Relaxed structures: GaAlO3

Films of GaAlO3 with (0001) faces were cut to different thicknesses. Each has the bulk's composition, and bare surfaces. The in-plane lattice was held at the bulk's, and all atoms relaxed.

GaAlO3 (R-3), relaxed in PBE (Quantum ESPRESSO):
{"group": "R-3", "cell": {"a": 4.922, "c": 13.383}, "sites": [["Al", "6c", 0, 0, 0.1513], ["Ga", "6c", 0, 0, 0.3595], ["O", "18f", 0.0111, 0.3103, 0.7532]]}

The (0001) surface of GaAlO3 (R-3), 13.4 Å film, relaxed in PBE (Quantum ESPRESSO):
30
Lattice="4.9219 0 0 -2.461 4.2625 0 0 0 25.7064" pbc="T T F"
Ga 0 2.842 7.129
O 3.322 0.139 7.304
O 0.921 1.316 7.304
O 3.141 2.807 7.304
Al 0 0 8.213
Al 2.461 1.421 8.433
O 1.523 0.047 9.448
O 4.12 1.295 9.448
O 1.74 2.92 9.448
Ga 0 2.842 10.304
Ga 0 0 10.955
O 0.786 1.563 11.781
O -1.501 2.8 11.781
O 0.714 4.162 11.781
Al 2.461 1.421 12.633
Al 0 2.842 13.074
O 1.747 0.101 13.925
O 3.961 1.462 13.925
O 1.675 2.7 13.925
Ga 0 0 14.752
Ga 2.461 1.421 15.403
O 0.721 1.342 16.259
O -1.659 2.967 16.259
O 0.938 4.216 16.259
Al 0 2.842 17.273
Al 0 0 17.494
O -0.68 1.455 18.403
O 1.54 2.946 18.403
O -0.861 4.124 18.403
Ga 2.461 1.421 18.578

The (0001) surface of GaAlO3 (R-3), 17.9 Å film, relaxed in PBE (Quantum ESPRESSO):
40
Lattice="4.9219 0 0 -2.461 4.2625 0 0 0 30.1761" pbc="T T F"
Ga 0 2.842 7.131
O 3.322 0.139 7.306
O 0.921 1.316 7.306
O 3.141 2.807 7.306
Al 0 0 8.215
Al 2.461 1.421 8.436
O 1.523 0.046 9.45
O 4.12 1.296 9.45
O 1.74 2.921 9.45
Ga 0 2.842 10.306
Ga 0 0 10.957
O 0.786 1.562 11.786
O -1.502 2.801 11.786
O 0.715 4.163 11.786
Al 2.461 1.421 12.646
Al 0 2.842 13.071
O 1.753 0.099 13.931
O 3.96 1.468 13.931
O 1.67 2.695 13.931
Ga 0 0 14.738
Ga 2.461 1.421 15.438
O 0.708 1.322 16.245
O -1.67 2.988 16.245
O 0.962 4.215 16.245
Al 0 2.842 17.105
Al 0 0 17.53
O -0.715 1.521 18.391
O 1.502 2.883 18.391
O -0.787 4.122 18.391
Ga 2.461 1.421 19.219
Ga 0 2.842 19.87
O 3.263 0.125 20.726
O 0.938 1.374 20.726
O 3.182 2.763 20.726
Al 0 0 21.74
Al 2.461 1.421 21.961
O 1.54 0.104 22.87
O 4.061 1.282 22.87
O 1.781 2.876 22.87
Ga 0 2.842 23.046
